Relaxed structures: InGa2AlO6

In InGa2AlO6, one In atom in 4 was replaced by Ti or Sn. All runs used one cell of 40 atoms, in which the atoms and the lattice relaxed.

Ti substituting for In in InGa2AlO6 (R3), 1 in 4, spin-polarized, relaxed in PBEsol (VASP):
{"group": "R3", "cell": {"a": 10.112, "c": 13.549}, "sites": [["Al", "3a", 0, 0, 0.8473], ["Al", "9b", 0.1681, 0.8313, 0.1823], ["Ga", "3a", 0, 0, 0.1463], ["Ga", "3a", 0, 0, 0.3584], ["Ga", "9b", 0.0002, 0.5013, 0.1454], ["Ga", "9b", 0.0012, 0.5003, 0.357], ["In", "9b", 0.1669, 0.8329, 0.9662], ["O", "9b", 0.0036, 0.3493, 0.7578], ["O", "9b", 0.0038, 0.8523, 0.7529], ["O", "9b", 0.006, 0.1834, 0.5854], ["O", "9b", 0.01, 0.6979, 0.581], ["O", "9b", 0.0108, 0.8273, 0.0892], ["O", "9b", 0.0253, 0.1609, 0.2493], ["O", "9b", 0.1712, 0.6836, 0.0884], ["O", "9b", 0.1766, 0.0315, 0.9144], ["Ti", "3a", 0, 0, 0.6405]]}
